Relaxed structures: SrLaAuGe

Films of SrLaAuGe with (110) faces were cut to different thicknesses. Each has the bulk's composition, and bare surfaces. The in-plane lattice was held at the bulk's, and all atoms relaxed.

The (110) surface of SrLaAuGe (F-43m), 5.3 Å film, relaxed in r2SCAN:
8
Lattice="7.5836 0 0 0 5.3624 0 0 0 15.6447" pbc="T T F"
Sr 3.735 2.681 6.045
Ge 1.557 0 6.583
Au 6.027 0 6.643
La 0.056 2.681 6.935
La 3.848 0 8.71
Au 2.235 2.681 9.002
Ge 5.349 2.681 9.062
Sr 7.527 0 9.599

The (110) surface of SrLaAuGe (F-43m), 5.3 Å film, relaxed in PBEsol:
8
Lattice="7.4804 0 0 0 5.2895 0 0 0 15.6447" pbc="T T F"
Sr 3.695 2.645 6.052
Ge 1.522 0 6.59
Au 5.97 0 6.71
La 0.034 2.645 6.927
La 3.774 0 8.718
Au 2.23 2.645 8.935
Ge 5.262 2.645 9.054
Sr 7.435 0 9.592

The (110) surface of SrLaAuGe (F-43m), 7.9 Å film, relaxed in r2SCAN:
12
Lattice="7.5836 0 0 0 5.3624 0 0 0 18.2894" pbc="T T F"
Sr 3.783 2.681 6.224
Ge 1.756 0 6.445
Au 5.732 0 6.676
La 0.092 2.681 6.724
La 3.769 0 9.145
Sr 7.565 0 9.145
Au 2.084 2.681 9.145
Ge 5.565 2.681 9.145
Au 5.732 0 11.614
La 0.092 2.681 11.565
Ge 1.756 0 11.844
Sr 3.783 2.681 12.066

The (110) surface of SrLaAuGe (F-43m), 7.9 Å film, relaxed in PBEsol:
12
Lattice="7.4804 0 0 0 5.2895 0 0 0 18.2894" pbc="T T F"
Sr 3.731 2.645 6.245
Ge 1.727 0 6.466
Au 5.663 0 6.736
La 0.066 2.645 6.759
Sr 0.002 0 9.145
La 3.714 0 9.145
Au 2.092 2.645 9.145
Ge 5.482 2.645 9.145
La 0.066 2.645 11.531
Au 5.663 0 11.553
Ge 1.727 0 11.823
Sr 3.731 2.645 12.045

The (110) surface of SrLaAuGe (F-43m), 10.6 Å film, relaxed in r2SCAN:
16
Lattice="7.5836 0 0 0 5.3624 0 0 0 20.9342" pbc="T T F"
Sr 3.777 2.681 6.121
Ge 1.72 0 6.492
Au 5.811 0 6.654
La 0.062 2.681 6.651
Au 2.058 2.681 8.915
La 3.765 0 8.978
Ge 5.588 2.681 8.972
Sr 7.553 0 9.294
Sr 3.762 2.681 11.64
Ge 1.796 0 11.963
Au 5.85 0 12.019
La 7.557 2.681 11.956
La 3.854 0 14.283
Au 2.019 2.681 14.28
Ge 5.512 2.681 14.442
Sr 7.569 0 14.813

The (110) surface of SrLaAuGe (F-43m), 10.6 Å film, relaxed in PBEsol:
16
Lattice="7.4804 0 0 0 5.2895 0 0 0 20.9342" pbc="T T F"
Sr 3.735 2.645 6.155
Ge 1.697 0 6.554
La 0.04 2.645 6.677
Au 5.727 0 6.762
Au 2.056 2.645 8.876
Ge 5.506 2.645 8.975
La 3.704 0 9.051
Sr 7.457 0 9.32
Sr 3.716 2.645 11.614
La 7.444 2.645 11.883
Ge 1.765 0 11.959
Au 5.797 0 12.058
Au 1.987 2.645 14.172
La 3.78 0 14.257
Ge 5.437 2.645 14.38
Sr 7.475 0 14.78
